Relaxed structures: CuCl

Films of CuCl with (11-20) faces were cut to different thicknesses. Each has the bulk's composition, and bare surfaces. The in-plane lattice was held at the bulk's, and all atoms relaxed.

The (11-20) surface of CuCl (P63mc), 7.6 Å film, relaxed in PBE (VASP):
16
Lattice="6.3246 0 0 0 6.6153 0 0 0 18.729" pbc="T T F"
Cl 6.14 1.235 6.366
Cl 2.978 5.38 6.366
Cu 4.099 0.557 7.088
Cu 0.937 6.059 7.088
Cu 0.857 1.826 8.316
Cu 4.019 4.789 8.316
Cl 3.134 2.224 8.392
Cl 6.296 4.391 8.392
Cl 6.296 1.083 10.337
Cl 3.134 5.532 10.337
Cu 4.019 1.482 10.413
Cu 0.857 5.134 10.413
Cu 0.937 2.751 11.641
Cu 4.099 3.864 11.641
Cl 2.978 2.072 12.363
Cl 6.14 4.543 12.363
